Relaxed structures: Cu2AlS3

In Cu2AlS3, a fraction x of the Al atoms was replaced by Ga. Every composition used one cell of 12 atoms with 2 of these sites, and the atoms and the lattice relaxed.

Cu4AlGaS6 (Cm), relaxed in PBEsol:
{"group": "Cm", "cell": {"a": 6.412, "b": 11.089, "c": 6.412, "beta": 110.73}, "sites": [["Al", "2a", 0.4923, 0, 0.5082], ["Cu", "4b", 0.4992, 0.1687, 0.0006], ["Cu", "4b", 0.4997, 0.331, 0.5008], ["Ga", "2a", 0.49, 0.5, 0.0091], ["S", "2a", 0.3738, 0.5, 0.6241], ["S", "2a", 0.3755, 0, 0.1263], ["S", "4b", 0.371, 0.3294, 0.1288], ["S", "4b", 0.3727, 0.1685, 0.6276]]}

Cu4AlGaS6 (Cm), relaxed in HSE06:
{"group": "Cm", "cell": {"a": 6.542, "b": 11.246, "c": 6.541, "beta": 112.93}, "sites": [["Al", "2a", 0.4924, 0, 0.5084], ["Cu", "4b", 0.0002, 0.1708, 0.5012], ["Cu", "4b", 0.4984, 0.1705, 0.0003], ["Ga", "2a", 0.4901, 0.5, 0.009], ["S", "2a", 0.3682, 0.5, 0.6288], ["S", "2a", 0.3706, 0, 0.1321], ["S", "4b", 0.3734, 0.3323, 0.1262], ["S", "4b", 0.3757, 0.1654, 0.6248]]}

Cu2GaS3 (Cm), relaxed in r2SCAN:
{"group": "Cm", "cell": {"a": 6.465, "b": 11.179, "c": 3.667, "beta": 124.55}, "sites": [["Cu", "4b", 0.4988, 0.1694, 0.9987], ["Ga", "2a", 0.4824, 0.5, 0.9825], ["S", "2a", 0.2477, 0, 0.7478], ["S", "4b", 0.2446, 0.3313, 0.7446]]}

Cu2GaS3 (Cm), relaxed in PBEsol:
{"group": "Cm", "cell": {"a": 6.411, "b": 11.104, "c": 3.651, "beta": 124.71}, "sites": [["Cu", "4b", 0.4985, 0.1688, 0.9984], ["Ga", "2a", 0.4822, 0.5, 0.9823], ["S", "2a", 0.2524, 0, 0.7525], ["S", "4b", 0.2426, 0.3297, 0.7426]]}

Cu2GaS3 (Cm), relaxed in HSE06:
{"group": "Cm", "cell": {"a": 6.535, "b": 11.261, "c": 3.633, "beta": 123.75}, "sites": [["Cu", "4b", 0.0017, 0.3294, 0.0017], ["Ga", "2a", 0.0177, 0, 0.0176], ["S", "2a", 0.2575, 0.5, 0.2576], ["S", "4b", 0.2523, 0.1674, 0.2523]]}
